Relaxed structures: W2IrPt

Films of W2IrPt with (110) faces were cut to different thicknesses. Each has the bulk's composition, and bare surfaces. The in-plane lattice was held at the bulk's, and all atoms relaxed.

W2IrPt (P4/mmm), relaxed in r2SCAN+rVV10+SOC:
{"group": "P4/mmm", "cell": {"a": 2.731, "c": 8.014}, "sites": [["Ir", "1c", 0.5, 0.5, 0], ["Pt", "1d", 0.5, 0.5, 0.5], ["W", "2g", 0, 0, 0.2437]]}

The (110) surface of W2IrPt (P4/mmm), 3.9 Å film, relaxed in r2SCAN:
8
Lattice="8.0513 0 0 0 3.8701 0 0 0 14.9282" pbc="T T F"
Pt 4.026 0 6.544
Ir 0 0 6.599
W 1.954 1.935 6.655
W 6.097 1.935 6.655
W 1.954 0 8.273
W 6.097 0 8.273
Ir 0 1.935 8.329
Pt 4.026 1.935 8.384

The (110) surface of W2IrPt (P4/mmm), 3.9 Å film, relaxed in PBEsol:
8
Lattice="8.0129 0 0 0 3.8565 0 0 0 14.9282" pbc="T T F"
Ir 0 0 6.605
Pt 4.006 0 6.553
W 1.951 1.928 6.651
W 6.062 1.928 6.651
W 1.951 0 8.277
W 6.062 0 8.277
Ir 0 1.928 8.323
Pt 4.006 1.928 8.375

The (110) surface of W2IrPt (P4/mmm), 3.9 Å film, relaxed in r2SCAN+rVV10+SOC:
8
Lattice="8.0167 0 0 0 3.8613 0 0 0 14.9282" pbc="T T F"
Ir 0 0 6.598
Pt 4.008 0 6.552
W 1.949 1.931 6.645
W 6.068 1.931 6.645
W 1.949 0 8.283
W 6.068 0 8.283
Ir 0 1.931 8.33
Pt 4.008 1.931 8.376

The (110) surface of W2IrPt (P4/mmm), 5.8 Å film, relaxed in r2SCAN:
12
Lattice="8.0513 0 0 0 3.8701 0 0 0 16.8564" pbc="T T F"
Pt 4.026 0 6.545
W 1.913 1.935 6.547
W 6.139 1.935 6.547
Ir 0 0 6.59
W 1.99 0 8.428
W 6.061 0 8.428
Ir 0 1.935 8.428
Pt 4.026 1.935 8.428
Ir 0 0 10.266
Pt 4.026 0 10.311
W 1.913 1.935 10.31
W 6.139 1.935 10.31

The (110) surface of W2IrPt (P4/mmm), 5.8 Å film, relaxed in PBEsol:
12
Lattice="8.0129 0 0 0 3.8565 0 0 0 16.8564" pbc="T T F"
W 1.908 1.928 6.545
W 6.105 1.928 6.545
Ir 0 0 6.596
Pt 4.006 0 6.557
W 1.985 0 8.428
W 6.028 0 8.428
Ir 0 1.928 8.428
Pt 4.006 1.928 8.428
Ir 0 0 10.26
Pt 4.006 0 10.299
W 1.908 1.928 10.311
W 6.105 1.928 10.311

The (110) surface of W2IrPt (P4/mmm), 5.8 Å film, relaxed in r2SCAN+rVV10+SOC:
12
Lattice="8.0167 0 0 0 3.8613 0 0 0 16.8564" pbc="T T F"
W 1.911 1.931 6.542
W 6.106 1.931 6.542
Ir 0 0 6.589
Pt 4.008 0 6.554
W 1.983 0 8.428
W 6.034 0 8.428
Ir 0 1.931 8.428
Pt 4.008 1.931 8.428
Ir 0 0 10.267
Pt 4.008 0 10.302
W 1.911 1.931 10.314
W 6.106 1.931 10.314

The (110) surface of W2IrPt (P4/mmm), 7.7 Å film, relaxed in r2SCAN:
16
Lattice="8.0513 0 0 0 3.8701 0 0 0 18.7847" pbc="T T F"
Pt 4.026 0 6.54
Ir 0 0 6.587
W 1.911 1.935 6.567
W 6.14 1.935 6.567
W 1.982 0 8.316
W 6.069 0 8.316
Ir 0 1.935 8.431
Pt 4.026 1.935 8.428
Ir 0 0 10.353
Pt 4.026 0 10.356
W 1.982 1.935 10.468
W 6.069 1.935 10.468
W 1.911 0 12.218
W 6.14 0 12.218
Ir 0 1.935 12.197
Pt 4.026 1.935 12.245

The (110) surface of W2IrPt (P4/mmm), 7.7 Å film, relaxed in PBEsol:
16
Lattice="8.0129 0 0 0 3.8565 0 0 0 18.7847" pbc="T T F"
Ir 0 0 6.599
Pt 4.006 0 6.556
W 1.913 1.928 6.576
W 6.1 1.928 6.576
W 1.975 0 8.329
W 6.037 0 8.329
Ir 0 1.928 8.435
Pt 4.006 1.928 8.431
Ir 0 0 10.35
Pt 4.006 0 10.353
W 1.975 1.928 10.456
W 6.037 1.928 10.456
W 1.913 0 12.208
W 6.1 0 12.208
Ir 0 1.928 12.186
Pt 4.006 1.928 12.228

The (110) surface of W2IrPt (P4/mmm), 7.7 Å film, relaxed in r2SCAN+rVV10+SOC:
16
Lattice="8.0167 0 0 0 3.8613 0 0 0 18.7847" pbc="T T F"
Ir 0 0 6.585
Pt 4.008 0 6.551
W 1.909 1.931 6.561
W 6.108 1.931 6.561
W 1.974 0 8.327
W 6.043 0 8.327
Ir 0 1.931 8.433
Pt 4.008 1.931 8.43
Ir 0 0 10.352
Pt 4.008 0 10.355
W 1.974 1.931 10.457
W 6.043 1.931 10.457
W 1.909 0 12.224
W 6.108 0 12.224
Ir 0 1.931 12.199
Pt 4.008 1.931 12.233

The (110) surface of W2IrPt (P4/mmm), 9.6 Å film, relaxed in r2SCAN:
20
Lattice="8.0513 0 0 0 3.8701 0 0 0 20.7129" pbc="T T F"
Pt 4.026 0 6.548
Ir 0 0 6.575
W 1.917 1.935 6.556
W 6.135 1.935 6.556
W 1.99 0 8.342
W 6.062 0 8.342
Ir 0 1.935 8.432
Pt 4.026 1.935 8.448
Ir 0 0 10.356
Pt 4.026 0 10.356
W 1.957 1.935 10.356
W 6.094 1.935 10.356
Ir 0 1.935 12.28
Pt 4.026 1.935 12.265
W 1.99 0 12.371
W 6.062 0 12.371
Ir 0 0 14.138
Pt 4.026 0 14.165
W 1.917 1.935 14.157
W 6.135 1.935 14.157

The (110) surface of W2IrPt (P4/mmm), 9.6 Å film, relaxed in PBEsol:
20
Lattice="8.0129 0 0 0 3.8565 0 0 0 20.7129" pbc="T T F"
Ir 0 0 6.589
Pt 4.006 0 6.564
W 1.915 1.928 6.565
W 6.098 1.928 6.565
W 1.984 0 8.35
W 6.029 0 8.35
Ir 0 1.928 8.442
Pt 4.006 1.928 8.455
Ir 0 0 10.356
Pt 4.006 0 10.356
W 1.949 1.928 10.356
W 6.064 1.928 10.356
Ir 0 1.928 12.27
Pt 4.006 1.928 12.258
W 1.984 0 12.363
W 6.029 0 12.363
Ir 0 0 14.124
Pt 4.006 0 14.149
W 1.915 1.928 14.148
W 6.098 1.928 14.148

The (110) surface of W2IrPt (P4/mmm), 9.6 Å film, relaxed in r2SCAN+rVV10+SOC:
20
Lattice="8.0167 0 0 0 3.8613 0 0 0 20.7129" pbc="T T F"
W 1.91 1.931 6.549
W 6.107 1.931 6.549
Ir 0 0 6.575
Pt 4.008 0 6.562
W 1.979 0 8.348
W 6.037 0 8.348
Ir 0 1.931 8.434
Pt 4.008 1.931 8.449
Ir 0 0 10.356
Pt 4.008 0 10.356
W 1.95 1.931 10.356
W 6.067 1.931 10.356
Ir 0 1.931 12.279
Pt 4.008 1.931 12.263
W 1.979 0 12.365
W 6.037 0 12.365
Ir 0 0 14.137
Pt 4.008 0 14.15
W 1.91 1.931 14.164
W 6.107 1.931 14.164
